Relaxed structures: Mg3Zn2S5

A uniaxial stress strained Mg3Zn2S5 along [010]. Positive strain is tensile. The atoms and the rest of the lattice relaxed, so that the only stress is the imposed one.

Mg3Zn2S5 (Immm), -1% uniaxial strain along [010], relaxed in PBEsol (VASP):
{"group": "Immm", "cell": {"a": 3.629, "b": 5.071, "c": 18.116}, "sites": [["Mg", "2a", 0, 0, 0], ["Mg", "4i", 0, 0, 0.3981], ["S", "2d", 0, 0.5, 0], ["S", "4j", 0, 0.5, 0.2037], ["S", "4j", 0, 0.5, 0.397], ["Zn", "4i", 0, 0, 0.2009]]}

Mg3Zn2S5 (Immm), -2% uniaxial strain along [010], relaxed in PBEsol (VASP):
{"group": "Immm", "cell": {"a": 3.638, "b": 5.02, "c": 18.164}, "sites": [["Mg", "2a", 0, 0, 0], ["Mg", "4i", 0, 0, 0.3982], ["S", "2d", 0, 0.5, 0], ["S", "4j", 0, 0.5, 0.2037], ["S", "4j", 0, 0.5, 0.3971], ["Zn", "4i", 0, 0, 0.2008]]}

Mg3Zn2S5 (Immm), -3% uniaxial strain along [010], relaxed in PBEsol (VASP):
{"group": "Immm", "cell": {"a": 3.648, "b": 4.968, "c": 18.214}, "sites": [["Mg", "2a", 0, 0, 0], ["Mg", "4i", 0, 0, 0.3982], ["S", "2d", 0, 0.5, 0], ["S", "4j", 0, 0.5, 0.2036], ["S", "4j", 0, 0.5, 0.3972], ["Zn", "4i", 0, 0, 0.2007]]}

Mg3Zn2S5 (Immm), -3% uniaxial strain along [010], other dimensions held, relaxed in PBEsol (VASP):
{"group": "Immm", "cell": {"a": 3.62, "b": 4.968, "c": 18.072}, "sites": [["Mg", "2a", 0, 0, 0], ["Mg", "4i", 0, 0, 0.3982], ["S", "2d", 0, 0.5, 0], ["S", "4j", 0, 0.5, 0.2035], ["S", "4j", 0, 0.5, 0.3972], ["Zn", "4i", 0, 0, 0.2007]]}
